Relaxed structures: GdTaO4

In GdTaO4, a fraction x of the Ta atoms was replaced by Nb. Every composition used one cell of 12 atoms with 2 of these sites, and the atoms and the lattice relaxed.

GdTaO4 (P2/c), spin-polarized, relaxed in r2SCAN (VASP):
{"group": "P2/c", "cell": {"a": 5.172, "b": 5.517, "c": 5.362, "beta": 96.66}, "sites": [["Gd", "2e", 0, 0.2341, 0.75], ["O", "4g", 0.2531, 0.0868, 0.1036], ["O", "4g", 0.2711, 0.4372, 0.4924], ["Ta", "2f", 0.5, 0.3085, 0.25]]}

Gd2TaNbO8 (P2), spin-polarized, relaxed in r2SCAN (VASP):
{"group": "P2", "cell": {"a": 5.165, "b": 5.504, "c": 5.362, "beta": 96.32}, "sites": [["Gd", "1a", 0, 0.7636, 0], ["Gd", "1b", 0, 0.2382, 0.5], ["Nb", "1d", 0.5, 0.6977, 0.5], ["O", "2e", 0.2535, 0.914, 0.353], ["O", "2e", 0.2549, 0.0841, 0.8509], ["O", "2e", 0.2667, 0.4381, 0.2362], ["O", "2e", 0.2713, 0.5608, 0.7381], ["Ta", "1c", 0.5, 0.3067, 0]]}

GdNbO4 (P2/c), spin-polarized, relaxed in PBEsol (VASP):
{"group": "P2/c", "cell": {"a": 5.138, "b": 5.456, "c": 5.329, "beta": 96.36}, "sites": [["Gd", "2e", 0, 0.2399, 0.75], ["Nb", "2f", 0.5, 0.3027, 0.25], ["O", "4g", 0.2537, 0.0821, 0.1016], ["O", "4g", 0.2668, 0.4413, 0.4835]]}
